Relaxed structures: GeCrTe3

Sheets with different numbers of (0001) layers were taken from layered GeCrTe3, stacked as in the bulk. Each sheet stands free in vacuum, and its atoms and in-plane lattice relaxed.

GeCrTe3 (R-3), spin-polarized, relaxed in r2SCAN+D3(BJ) (VASP):
{"group": "R-3", "cell": {"a": 6.864, "c": 20.677}, "sites": [["Cr", "6c", 0, 0, 0.3343], ["Ge", "6c", 0, 0, 0.0575], ["Te", "18f", 0.003, 0.3704, 0.9167]]}

A sheet of GeCrTe3 (R-3), 1 layer, spin-polarized, relaxed in r2SCAN+D3(BJ) (VASP):
10
Lattice="6.8512 0 0 -3.4256 5.9334 0 0 0 16.4175" pbc="T T F"
Te 4.321 0 6.473
Te 1.265 2.191 6.473
Te -2.161 3.742 6.473
Ge 0 0 7.02
Cr 3.426 1.978 8.209
Cr 0 3.956 8.209
Ge 0 0 9.397
Te 2.53 0 9.945
Te -1.265 2.191 9.945
Te 2.161 3.742 9.945

A sheet of GeCrTe3 (R-3), 2 layers, spin-polarized, relaxed in r2SCAN+D3(BJ) (VASP):
20
Lattice="6.8557 0 0 -3.4279 5.9372 0 0 0 23.1896" pbc="T T F"
Te 1.259 2.193 6.391
Te -2.158 3.75 6.391
Te 0.899 5.931 6.391
Ge 0 0 6.946
Cr 3.428 1.979 8.113
Cr 0 3.958 8.132
Ge 0 0 9.325
Te 2.532 0.011 9.853
Te 5.58 2.187 9.853
Te 2.172 3.739 9.853
Te 0.896 1.968 13.337
Te -2.172 4.177 13.337
Te 1.276 5.729 13.337
Ge 3.428 1.979 13.865
Cr 0 0 15.076
Cr 0 3.958 15.058
Ge 3.428 1.979 16.243
Te -0.899 1.985 16.798
Te 2.158 4.166 16.798
Te -1.259 5.723 16.798
